Relaxed structures: Mn2GaAl2Ge

In Mn2GaAl2Ge, every Ge atom was replaced by Si or Pb. Each began in the structure of Mn2GaAl2Ge, and the atoms and the lattice relaxed within its symmetry.

Mn2GaAl2Ge (P4mm), spin-polarized, relaxed in PBE (Quantum ESPRESSO):
{"group": "P4mm", "cell": {"a": 3.86, "c": 6.028}, "sites": [["Al", "1a", 0, 0, 0.2944], ["Al", "1b", 0.5, 0.5, 0.7047], ["Ga", "1b", 0.5, 0.5, 0.2811], ["Ge", "1a", 0, 0, 0.7221], ["Mn", "2c", 0, 0.5, 0.9988]]}

Mn2GaAl2Pb (P4mm), held on the lattice of Mn2GaAl2Ge, spin-polarized, relaxed in PBE (Quantum ESPRESSO):
{"group": "P4mm", "cell": {"a": 3.86, "c": 6.028}, "sites": [["Al", "1a", 0, 0, 0.2624], ["Al", "1b", 0.5, 0.5, 0.7305], ["Ga", "1b", 0.5, 0.5, 0.2955], ["Mn", "2c", 0, 0.5, 0.0108], ["Pb", "1a", 0, 0, 0.69]]}
